Crystal record: HfNbSi4C6 (Cm)

HfNbSi4C6 was derived from HfSi2C3 (Imm2; itself made from SiC by substitution) by replacing 50% of the Hf by Zr in an ordered pattern, then replacing Zr by Nb.

Our DFT code relaxed the cell in r2SCAN, with our DFT code's soft PAW datasets, plane waves to 500 eV, Gaussian smearing of 0.1 eV. A copy was also relaxed with the hybrid HSE06 (our DFT code) and PBEsol (our DFT code).

Computing times, on virtual CPUs of a shared Intel Xeon server
Method | k-points | One run
r2SCAN (our DFT code) | 6×6×6 | 2.5 min on 2 CPUs
PBEsol (our DFT code) | 6×6×6 | 2.2 min on 1 CPU
SCAN+rVV10 (VASP) | 6×6×6 | not given
LAK (VASP) | 6×6×6 | not given
HSE06 (our DFT code) | 6×6×6 | 3 min on 6 CPUs
PBEsol+DMFT (w2dynamics) | 6×8×8 | not given
One run is the wall time to compute the 12-atom cell from scratch, at fixed geometry with those k-points, plus any analysis of its bands, orbitals and charges, which differs between methods. DMFT's k-points and times are for primitive cells, which can have fewer atoms, and one run covers its bands and all the iterations of its loop.

The formation energy's elemental references include diamond-cubic C. HSE06 tends to make a metal's bands too wide and its moments too large, so a GGA is often nearer to measurement. The density of states is a broadened average over interpolated bands, and can be 20% or more from the value at the Fermi level itself.

The crystal is monoclinic (Cm). Its primitive cell in POSCAR format:
HfNbSi4C6
1.0
-3.1799 0 -4.5487
-3.1739 0 4.5444
1.59 4.8982 2.2744
C Si Nb Hf
6 4 1 1
Direct
0.3271 0.4906 0.6383
0.8268 0.9905 0.6282
0.1986 0.9905 0.3718
0.6888 0.4906 0.3617
0.466 0.0148 0
0.9844 0.533 0
0.2035 0.1219 0.6599
0.706 0.6288 0.659
0.047 0.6288 0.341
0.5435 0.1219 0.3401
0.3795 0.6191 0
0.8787 0.1193 0

At 0 K, r2SCAN finds no imaginary vibration at the zone centre.

Property | r2SCAN | HSE06 | PBEsol
Formation energy (eV/atom) | −0.091 | −0.004 | 0.018
Volume per atom (Å³) | 11.79 | 11.71 | 11.72
Density of states within 0.4 eV of E_F (states/eV per atom) | 0.30 | 0.21 | 0.30
Highest phonon at Γ (cm⁻¹) | 798 | n/a | 787

It has no band gap in r2SCAN. It has none in HSE06 either. Dynamical mean-field theory (PBEsol+DMFT in w2dynamics; U = 3 eV and J = 0.48 eV on Nb d) describes the paramagnet at 600 K. Such results depend on U and J. The paramagnet is a Fermi liquid. It has a mass enhancement of 1.1 and no large unscreened d moment.